Triclinic AlInGa2S4Se2 from first principles

This crystal was built from InGaS2Se (Cm; itself made from Ga2S3 by substitution) by replacing 50% of the In by Al in an ordered pattern.

Method
Our DFT code relaxed the cell in HSE06, with our DFT code's soft PAW datasets, plane waves to 420 eV, Gaussian smearing of 0.02 eV, and energies, forces and stresses corrected to twice the k-points along each axis by r2SCAN's change. A copy was also relaxed with r2SCAN (our DFT code) and the machine-learned potential SevenNet-0+D3(BJ).

Computing times, on virtual CPUs of a shared Intel Xeon server
Method | k-points | One run
HSE06 (our DFT code) | 3×3×3 | 3.6 min on 1 CPU
r2SCAN (our DFT code) | 5×4×4 | 3.2 min on 2 CPUs
r2SCAN+D3(BJ) (our DFT code) | 5×4×4 | 2.9 min on 1 CPU
DD-RSH-CAM (VASP) | 3×2×3 | not given
SevenNet-0+D3(BJ) | n/a | under 1 s on 1 CPU
One run is the wall time to compute the 10-atom cell from scratch, at fixed geometry with those k-points, plus any analysis of its bands, orbitals and charges, which differs between methods. One run of DD-RSH-CAM (VASP) leaves out the run for its permittivity. Semilocal runs correct the energies, forces and stresses of HSE06 (our DFT code) for a coarse k-mesh, and a single run's time leaves them out.

The formation energy's elemental references include the S8 molecule. The HSE06 k-mesh is coarse, which can put its gap about 0.05 eV off.

Structure
The crystal is triclinic (P1). Its primitive cell in POSCAR format:
AlInGa2S4Se2
1.0
-3.7712 2.3414 -4.998
-3.7563 -2.3599 4.978
-1.8661 6.5027 -0.0266
S Ga Se Al In
4 2 2 1 1
Direct
0.9503 0.3738 0.3511
0.4627 0.8759 0.3298
0.7707 0.8709 0.667
0.3122 0.3969 0.6397
0.8329 0.9956 0.3358
0.3489 0.5009 0.3083
0.1218 0.861 0.0335
0.6253 0.3731 0.9796
0.6661 0.5045 0.6625
0.1591 0.9972 0.6926

Properties
Method | Band gap (eV) | Formation energy (eV/atom) | Volume per atom (Å³) | Bulk modulus (GPa)
HSE06 | 1.66 | −0.813 | 24.39 | n/a
r2SCAN | 1.14 | −0.859 | 24.10 | n/a
SevenNet-0+D3(BJ) | n/a | −0.756 | 22.95 | 34

In HSE06 the gap is indirect. vdW-DF2 typically makes a semiconductor's gap 1.0 eV too narrow. VdW-DF2 in the program VASP disagrees on the band gap, giving 0.22 eV. Local-orbital LDA in the program CP2K disagrees on the band gap, giving 0.41 eV.

Stability
At 0 K, HSE06 finds no imaginary vibration at the zone centre.